Relaxed structures: TiCo2

In TiCo2, every Ti atom was replaced by Nb or Ta. Each began in the structure of TiCo2, and the atoms and the lattice relaxed within its symmetry.

NbCo2 (P63/mmc), relaxed in PBEsol:
{"group": "P6_3/mmc", "cell": {"a": 4.701, "c": 15.336}, "sites": [["Co", "4f", "1/3", "2/3", 0.1258], ["Co", "6g", 0, 0.5, 0], ["Co", "6h", 0.165, 0.3301, 0.25], ["Nb", "4e", 0, 0, 0.0922], ["Nb", "4f", "1/3", "2/3", 0.6559]]}

TaCo2 (P63/mmc), spin-polarized, relaxed in PBEsol:
{"group": "P6_3/mmc", "cell": {"a": 4.698, "c": 15.325}, "sites": [["Co", "4f", "1/3", "2/3", 0.1262], ["Co", "6g", 0, 0.5, 0], ["Co", "6h", 0.1647, 0.3294, 0.25], ["Ta", "4e", 0, 0, 0.0921], ["Ta", "4f", "1/3", "2/3", 0.6557]]}
